Relaxed structures: TiHf2NbO8

One point defect at a time was put into TiHf2NbO8: O vacancy (next to 2 Hf and 1 Nb); Hf vacancy (site 1 of 2); Ti-on-Hf antisite (site 1 of 2). The perfect cell has 36 atoms. Its lattice was held, and the atoms relaxed.

A neutral O vacancy (next to 2 Hf and 1 Nb) in TiHf2NbO8 (Pmmm), 36-atom cell, relaxed in LDA (VASP):
{"group": "Pmm2", "cell": {"a": 6.721, "b": 9.247, "c": 6.652}, "sites": [["Hf", "1a", 0, 0, 0.506], ["Hf", "1c", 0.5, 0, 0.9834], ["Hf", "2g", 0, 0.3335, 0.5031], ["Hf", "2h", 0.5, 0.3352, 0.997], ["Nb", "1d", 0.5, 0.5, 0.4603], ["Nb", "2h", 0.5, 0.1548, 0.4903], ["O", "1b", 0, 0.5, 0.2986], ["O", "1b", 0, 0.5, 0.705], ["O", "1d", 0.5, 0.5, 0.8088], ["O", "2e", 0.1911, 0, 0.9979], ["O", "2e", 0.2967, 0, 0.5339], ["O", "2g", 0, 0.165, 0.2999], ["O", "2g", 0, 0.1708, 0.7064], ["O", "2h", 0.5, 0.1607, 0.1995], ["O", "2h", 0.5, 0.1732, 0.7952], ["O", "4i", 0.1913, 0.3333, 0.0061], ["O", "4i", 0.3104, 0.3395, 0.4877], ["Ti", "1b", 0, 0.5, 0.0064], ["Ti", "2g", 0, 0.1671, 0.004]]}

A neutral Hf vacancy (site 1 of 2) in TiHf2NbO8 (Pmmm), 36-atom cell, relaxed in LDA (VASP):
{"group": "Pmmm", "cell": {"a": 6.652, "b": 6.721, "c": 9.247}, "sites": [["Hf", "1e", 0, 0.5, 0], ["Hf", "2r", 0, 0.5, 0.334], ["Hf", "2s", 0.5, 0, 0.3229], ["Nb", "1h", 0.5, 0.5, 0.5], ["Nb", "2t", 0.5, 0.5, 0.1572], ["O", "2j", 0.2965, 0, 0.5], ["O", "2l", 0.2048, 0.5, 0.5], ["O", "2m", 0, 0.1939, 0], ["O", "2o", 0.5, 0.3154, 0], ["O", "4u", 0, 0.1961, 0.3395], ["O", "4v", 0.5, 0.3142, 0.3344], ["O", "4w", 0.2752, 0, 0.1868], ["O", "4x", 0.2036, 0.5, 0.1669], ["Ti", "1c", 0, 0, 0.5], ["Ti", "2q", 0, 0, 0.1628]]}

A neutral Ti-on-Hf antisite (site 1 of 2) in TiHf2NbO8 (Pmmm), 36-atom cell, relaxed in LDA (VASP):
{"group": "Pmmm", "cell": {"a": 6.652, "b": 6.721, "c": 9.247}, "sites": [["Hf", "1e", 0, 0.5, 0], ["Hf", "2r", 0, 0.5, 0.3332], ["Hf", "2s", 0.5, 0, 0.3285], ["Nb", "1h", 0.5, 0.5, 0.5], ["Nb", "2t", 0.5, 0.5, 0.1493], ["O", "2j", 0.2969, 0, 0.5], ["O", "2l", 0.2004, 0.5, 0.5], ["O", "2m", 0, 0.1914, 0], ["O", "2o", 0.5, 0.2853, 0], ["O", "4u", 0, 0.1901, 0.3319], ["O", "4v", 0.5, 0.3091, 0.3373], ["O", "4w", 0.3001, 0, 0.1594], ["O", "4x", 0.2026, 0.5, 0.1666], ["Ti", "1b", 0.5, 0, 0], ["Ti", "1c", 0, 0, 0.5], ["Ti", "2q", 0, 0, 0.1648]]}
